Relaxed structures: Sr2WO5

In Sr2WO5, every Sr atom was replaced by Ca, Ba or Pb. Each began in the structure of Sr2WO5, and the atoms and the lattice relaxed within its symmetry.

Sr2WO5 (C2/c), relaxed in PBEsol:
{"group": "C2/c", "cell": {"a": 11.31, "b": 5.649, "c": 7.699, "beta": 109.76}, "sites": [["O", "4e", 0, 0.0634, 0.25], ["O", "8f", 0.1277, 0.2378, 0.5865], ["O", "8f", 0.1301, 0.2274, 0.0422], ["Sr", "8f", 0.1735, 0.4765, 0.3365], ["W", "4a", 0, 0, 0]]}

Sr2WO5 (C2/c), relaxed in HSE12:
{"group": "C2/c", "cell": {"a": 11.353, "b": 5.679, "c": 7.691, "beta": 109.69}, "sites": [["O", "4e", 0, 0.0572, 0.25], ["O", "8f", 0.1265, 0.2343, 0.5838], ["O", "8f", 0.128, 0.226, 0.0432], ["Sr", "8f", 0.1736, 0.4798, 0.3366], ["W", "4a", 0, 0, 0]]}

Ca2WO5 (C2/c), relaxed in r2SCAN:
{"group": "C2/c", "cell": {"a": 11.025, "b": 5.394, "c": 7.513, "beta": 110.01}, "sites": [["Ca", "8f", 0.1749, 0.472, 0.8361], ["O", "4e", 0, 0.1035, 0.75], ["O", "8f", 0.1298, 0.2376, 0.5287], ["O", "8f", 0.1349, 0.2393, 0.1011], ["W", "4a", 0, 0, 0]]}

Ca2WO5 (C2/c), relaxed in HSE06:
{"group": "C2/c", "cell": {"a": 11.036, "b": 5.412, "c": 7.512, "beta": 109.96}, "sites": [["Ca", "8f", 0.1765, 0.4767, 0.8372], ["O", "4e", 0, 0.0949, 0.75], ["O", "8f", 0.1291, 0.237, 0.5308], ["O", "8f", 0.1342, 0.2379, 0.0986], ["W", "4a", 0, 0, 0]]}

Ba2WO5 (C2/c), relaxed in r2SCAN:
{"group": "C2/c", "cell": {"a": 11.777, "b": 5.996, "c": 7.885, "beta": 109.42}, "sites": [["Ba", "8f", 0.1688, 0.4732, 0.3343], ["O", "4e", 0, 0.0582, 0.25], ["O", "8f", 0.1196, 0.227, 0.5837], ["O", "8f", 0.1258, 0.212, 0.04], ["W", "4a", 0, 0, 0]]}

Ba2WO5 (C2/c), relaxed in HSE06:
{"group": "C2/c", "cell": {"a": 11.769, "b": 6.003, "c": 7.874, "beta": 109.51}, "sites": [["Ba", "8f", 0.17, 0.4792, 0.335], ["O", "4e", 0, 0.0469, 0.25], ["O", "8f", 0.1203, 0.2249, 0.5793], ["O", "8f", 0.1247, 0.2135, 0.0438], ["W", "4a", 0, 0, 0]]}

Pb2WO5 (C2/c), relaxed in r2SCAN:
{"group": "C2/c", "cell": {"a": 11.189, "b": 5.954, "c": 7.721, "beta": 111.1}, "sites": [["O", "4e", 0, 0.049, 0.75], ["O", "8f", 0.1278, 0.2271, 0.0916], ["O", "8f", 0.1367, 0.2128, 0.5468], ["Pb", "8f", 0.1711, 0.4977, 0.3377], ["W", "4a", 0, 0, 0]]}

Pb2WO5 (C2/c), relaxed in HSE12:
{"group": "C2/c", "cell": {"a": 11.27, "b": 5.98, "c": 7.652, "beta": 111.09}, "sites": [["O", "4e", 0, 0.0574, 0.75], ["O", "8f", 0.1235, 0.2255, 0.0967], ["O", "8f", 0.1368, 0.2068, 0.5425], ["Pb", "8f", 0.1725, 0.4902, 0.3404], ["W", "4a", 0, 0, 0]]}

Pb2WO5 (C2/c), relaxed in HSE06:
{"group": "C2/c", "cell": {"a": 11.289, "b": 5.988, "c": 7.672, "beta": 111.0}, "sites": [["O", "4e", 0, 0.0564, 0.75], ["O", "8f", 0.1238, 0.2259, 0.0958], ["O", "8f", 0.1366, 0.2076, 0.5427], ["Pb", "8f", 0.1729, 0.4908, 0.3403], ["W", "4a", 0, 0, 0]]}

Ca2WO5 (C2/m), held on the lattice of Sr2WO5, relaxed in PBEsol:
{"group": "C2/m", "cell": {"a": 11.31, "b": 5.649, "c": 3.85, "beta": 109.76}, "sites": [["Ca", "4i", 0.1875, 0.5, 0.688], ["O", "2c", 0, 0, 0.5], ["O", "8j", 0.1318, 0.2364, 0.1315], ["W", "2a", 0, 0, 0]]}

Ca2WO5 (C2/m), held on the lattice of Sr2WO5, relaxed in HSE06:
{"group": "C2/m", "cell": {"a": 11.375, "b": 5.694, "c": 3.853, "beta": 109.7}, "sites": [["Ca", "4i", 0.1868, 0.5, 0.6874], ["O", "2c", 0, 0, 0.5], ["O", "8j", 0.1301, 0.2334, 0.1298], ["W", "2a", 0, 0, 0]]}
